Relaxed structures: Pt7Ni5

One point defect at a time was put into Pt7Ni5: Ni vacancy (next to 6 Ni and 6 Pt); Pt vacancy (next to 2 Ni and 10 Pt); Ni-on-Pt antisite (next to 7 Ni and 5 Pt). The perfect cell has 24 atoms. Its lattice was held, and the atoms relaxed.

Pt7Ni5 (P2/m), spin-polarized, relaxed in r2SCAN:
{"group": "P2/m", "cell": {"a": 5.386, "b": 3.787, "c": 8.443, "beta": 108.6}, "sites": [["Ni", "1a", 0, 0, 0], ["Ni", "1f", 0, 0.5, 0.5], ["Ni", "1h", 0.5, 0.5, 0.5], ["Ni", "2m", 0.1652, 0, 0.3303], ["Pt", "1d", 0.5, 0, 0], ["Pt", "2m", 0.3216, 0, 0.6434], ["Pt", "2n", 0.1552, 0.5, 0.8246], ["Pt", "2n", 0.3307, 0.5, 0.1753]]}

Pt7Ni5 (started in P2/m), spin-polarized, relaxed in PBEsol (doubtful: it relaxed to a cell whose proportions differ from the given one's by over 8%):
{"group": "Cmmm", "cell": {"a": 5.323, "b": 15.937, "c": 3.755}, "sites": [["Ni", "2a", 0, 0, 0], ["Ni", "4f", 0.25, 0.25, 0.5], ["Ni", "4i", 0, 0.1658, 0], ["Pt", "2b", 0, 0.5, 0], ["Pt", "4i", 0, 0.3225, 0], ["Pt", "8q", 0.2437, 0.0875, 0.5]]}

A neutral Ni vacancy (next to 6 Ni and 6 Pt) in Pt7Ni5 (P2/m), 24-atom cell, spin-polarized, relaxed in r2SCAN:
{"group": "C2/m", "cell": {"a": 10.773, "b": 7.574, "c": 8.443, "beta": 108.6}, "sites": [["Ni", "2d", 0, 0.5, 0.5], ["Ni", "4e", 0.25, 0.25, 0], ["Ni", "4i", 0.2485, 0.5, 0.502], ["Ni", "8j", 0.1672, 0.2496, 0.6675], ["Pt", "4g", 0, 0.2503, 0], ["Pt", "4i", 0.0833, 0, 0.8187], ["Pt", "4i", 0.0853, 0.5, 0.8239], ["Pt", "4i", 0.17, 0, 0.176], ["Pt", "4i", 0.1732, 0.5, 0.1759], ["Pt", "8j", 0.087, 0.2471, 0.358]]}

A neutral Ni vacancy (next to 6 Ni and 6 Pt) in Pt7Ni5 (P2/m), 24-atom cell, spin-polarized, relaxed in PBEsol (doubtful: it relaxed to a cell whose proportions differ from the given one's by over 8%):
{"group": "C2/m", "cell": {"a": 10.646, "b": 7.51, "c": 8.401, "beta": 108.47}, "sites": [["Ni", "2d", 0, 0.5, 0.5], ["Ni", "4e", 0.25, 0.25, 0], ["Ni", "4i", 0.2468, 0.5, 0.5004], ["Ni", "8j", 0.1683, 0.2497, 0.6681], ["Pt", "4g", 0, 0.2493, 0], ["Pt", "4i", 0.0832, 0, 0.8192], ["Pt", "4i", 0.0844, 0.5, 0.824], ["Pt", "4i", 0.1705, 0, 0.1757], ["Pt", "4i", 0.1721, 0.5, 0.1756], ["Pt", "8j", 0.0864, 0.2457, 0.3582]]}

A neutral Pt vacancy (next to 2 Ni and 10 Pt) in Pt7Ni5 (P2/m), 24-atom cell, spin-polarized, relaxed in r2SCAN:
{"group": "C2/m", "cell": {"a": 10.773, "b": 7.574, "c": 8.443, "beta": 108.6}, "sites": [["Ni", "4f", 0.25, 0.25, 0.5], ["Ni", "4h", 0, 0.2481, 0.5], ["Ni", "4i", 0.1668, 0, 0.6702], ["Ni", "4i", 0.1688, 0.5, 0.6687], ["Ni", "4i", 0.2461, 0, 0.9996], ["Pt", "2b", 0, 0.5, 0], ["Pt", "4i", 0.0879, 0.5, 0.3539], ["Pt", "4i", 0.0884, 0, 0.3536], ["Pt", "8j", 0.0845, 0.2455, 0.8297], ["Pt", "8j", 0.169, 0.2445, 0.17]]}

A neutral Pt vacancy (next to 2 Ni and 10 Pt) in Pt7Ni5 (P2/m), 24-atom cell, spin-polarized, relaxed in PBEsol (doubtful: it relaxed to a cell whose proportions differ from the given one's by over 8%):
{"group": "C2/m", "cell": {"a": 10.646, "b": 7.51, "c": 8.401, "beta": 108.47}, "sites": [["Ni", "4f", 0.25, 0.25, 0.5], ["Ni", "4h", 0, 0.2492, 0.5], ["Ni", "4i", 0.1666, 0, 0.669], ["Ni", "4i", 0.1677, 0.5, 0.6666], ["Ni", "4i", 0.2493, 0, 0.9994], ["Pt", "2b", 0, 0.5, 0], ["Pt", "4i", 0.0874, 0.5, 0.35], ["Pt", "4i", 0.0877, 0, 0.3514], ["Pt", "8j", 0.0843, 0.2436, 0.8302], ["Pt", "8j", 0.169, 0.2426, 0.1699]]}

A neutral Ni-on-Pt antisite (next to 7 Ni and 5 Pt) in Pt7Ni5 (P2/m), 24-atom cell, spin-polarized, relaxed in r2SCAN:
24
Lattice="5.3865 0 3.7869 -5.3865 0 3.7869 2.6932 -8.0017 0" pbc="T T T"
Pt 1.383 -6.602 1.884
Pt 4.002 -6.602 1.899
Ni 1.381 -4.004 1.872
Ni 4.004 -4.006 1.873
Pt -1.318 -1.44 1.933
Pt 1.322 -1.439 1.856
Ni 2.688 -5.369 3.787
Ni -2.692 -5.224 3.787
Pt -0.045 -5.148 3.787
Pt 5.429 -5.138 3.787
Pt 2.694 -2.864 3.787
Ni -2.693 -2.734 3.787
Ni 0.016 -2.65 3.787
Ni 5.374 -2.635 3.787
Pt -2.686 -0.005 3.787
Ni 0.003 0.001 3.787
Pt 2.687 -0.031 3.787
Ni 5.382 -0.035 3.787
Pt -1.318 -1.44 5.641
Pt 1.383 -6.602 5.69
Pt 4.002 -6.602 5.675
Ni 1.381 -4.004 5.701
Ni 4.004 -4.006 5.701
Pt 1.322 -1.439 5.718

A neutral Ni-on-Pt antisite (next to 7 Ni and 5 Pt) in Pt7Ni5 (P2/m), 24-atom cell, spin-polarized, relaxed in PBEsol (doubtful: it relaxed to a cell whose proportions differ from the given one's by over 8%):
24
Lattice="5.3228 0 3.7551 -5.3228 0 3.7551 2.6614 -7.9684 0" pbc="T T T"
Ni 1.358 -3.977 1.84
Pt 1.306 -1.424 1.841
Pt 1.365 -6.576 1.866
Pt 3.958 -6.575 1.865
Ni -1.358 -3.976 1.911
Pt -1.306 -1.424 1.91
Ni 2.66 -5.329 3.755
Ni -2.66 -5.234 3.755
Pt 0.008 -5.13 3.755
Pt 5.316 -5.14 3.755
Ni -2.66 -2.762 3.755
Pt 2.66 -2.833 3.755
Ni 5.322 -2.652 3.755
Ni 0 -2.647 3.755
Pt -2.655 -0.013 3.755
Ni 0.001 -0.004 3.755
Pt 2.655 -0.024 3.755
Ni 5.321 -0.012 3.755
Pt 1.365 -6.576 5.644
Pt 3.958 -6.575 5.645
Ni -1.358 -3.976 5.599
Pt -1.306 -1.424 5.6
Ni 1.358 -3.977 5.67
Pt 1.306 -1.424 5.669
